Crystal record: Zr6NbBi (Amm2)

This crystal was modelled from Ti6NbBi (Amm2) by replacing Ti by Zr.

Method
r2SCAN: meta-GGA DFT (our DFT code), gave the structure
PBEsol: plane-wave DFT (our DFT code), relaxed for itself
PET-OMat-S: machine-learned potential, relaxed for itself

Computing times, on virtual CPUs of a shared AMD EPYC server
Method | k-points | One run
r2SCAN (our DFT code) | 8×7×7 | 2.1 min on 1 CPU
PBEsol (our DFT code) | 8×7×7 | 80 s on 1 CPU
r2SCAN+SOC (our DFT code) | 8×7×7 | 1.7 min on 4 CPUs
PET-OMat-S | n/a | under 1 s on 1 CPU
One run is the wall time to compute the 8-atom cell from scratch, at fixed geometry with those k-points, plus any analysis of its bands, orbitals and charges, which differs between methods.

The density of states is a broadened average over interpolated bands, and can be 20% or more from the value at the Fermi level itself.

Properties
Property | r2SCAN | PBEsol | PET-OMat-S
Formation energy (eV/atom) | −0.059 | −0.069 | −0.024
Volume per atom (Å³) | 22.66 | 21.72 | 22.61
Bulk modulus (GPa) | 98 | 104 | 90
Density of states within 0.4 eV of E_F (states/eV per atom) | 1.11 | 1.22 | n/a
Shear modulus (GPa) | 26 | 25 | 19
Debye temperature from elasticity (K) | 215 | 213 | 187

It has no band gap in r2SCAN, and the states at the Fermi level are mainly Zr d. Local-orbital vdW-DF2 in the program SIESTA disagrees on the volume per atom, giving 24.30 Å³.

Stability
At 0 K, PBEsol finds no imaginary vibration at the zone centre, though PET-OMat-S finds a vibration that is very soft or unstable.

Structure
data_Zr6NbBi
_symmetry_space_group_name_H-M 'Amm2'
_symmetry_Int_Tables_number 38
_cell_length_a 5.01
_cell_length_b 6.969
_cell_length_c 10.386
_cell_angle_alpha 90
_cell_angle_beta 90
_cell_angle_gamma 90
loop_
_atom_site_label
_atom_site_fract_x
_atom_site_fract_y
_atom_site_fract_z
Zr1 0 0 0.0179
Zr2 0.5 0 0.7686
Zr3 0 0.2386 0.2889
Zr4 0.5 0.2176 0.4981
Nb1 0 0 0.5712
Bi1 0.5 0 0.2299